Relaxed structures: InCo3BiS2

Biaxial strain was applied to InCo3BiS2 in the (0001) plane. Positive strain is tensile. Indices refer to the conventional cell of the ordered crystal (R-3m). The atoms and the rest of the lattice relaxed, so that the only stress is the imposed one.

InCo3BiS2 (R-3m), -3% biaxial strain in the (0001) plane, spin-polarized, relaxed in PBEsol (VASP):
{"group": "R-3m", "cell": {"a": 5.187, "c": 13.476}, "sites": [["Bi", "3a", 0, 0, 0], ["Co", "9e", 0, 0.5, 0], ["In", "3b", 0, 0, 0.5], ["S", "6c", 0, 0, 0.2189]]}

InCo3BiS2 (R-3m), -1.5% biaxial strain in the (0001) plane, spin-polarized, relaxed in PBEsol (VASP):
{"group": "R-3m", "cell": {"a": 5.268, "c": 13.349}, "sites": [["Bi", "3a", 0, 0, 0], ["Co", "9e", 0, 0.5, 0], ["In", "3b", 0, 0, 0.5], ["S", "6c", 0, 0, 0.2196]]}

InCo3BiS2 (R-3m), +1.5% biaxial strain in the (0001) plane, spin-polarized, relaxed in PBEsol (VASP):
{"group": "R-3m", "cell": {"a": 5.428, "c": 13.117}, "sites": [["Bi", "3a", 0, 0, 0], ["Co", "9e", 0, 0.5, 0], ["In", "3b", 0, 0, 0.5], ["S", "6c", 0, 0, 0.2212]]}

InCo3BiS2 (R-3m), +3% biaxial strain in the (0001) plane, spin-polarized, relaxed in PBEsol (VASP):
{"group": "R-3m", "cell": {"a": 5.508, "c": 13.009}, "sites": [["Bi", "3a", 0, 0, 0], ["Co", "9e", 0, 0.5, 0], ["In", "3b", 0, 0, 0.5], ["S", "6c", 0, 0, 0.2221]]}

InCo3BiS2 (R-3m), +3% biaxial strain in the (0001) plane, other dimensions held, spin-polarized, relaxed in PBEsol (VASP):
{"group": "R-3m", "cell": {"a": 5.508, "c": 13.23}, "sites": [["Bi", "3a", 0, 0, 0], ["Co", "9e", 0, 0.5, 0], ["In", "3b", 0, 0, 0.5], ["S", "6c", 0, 0, 0.2231]]}
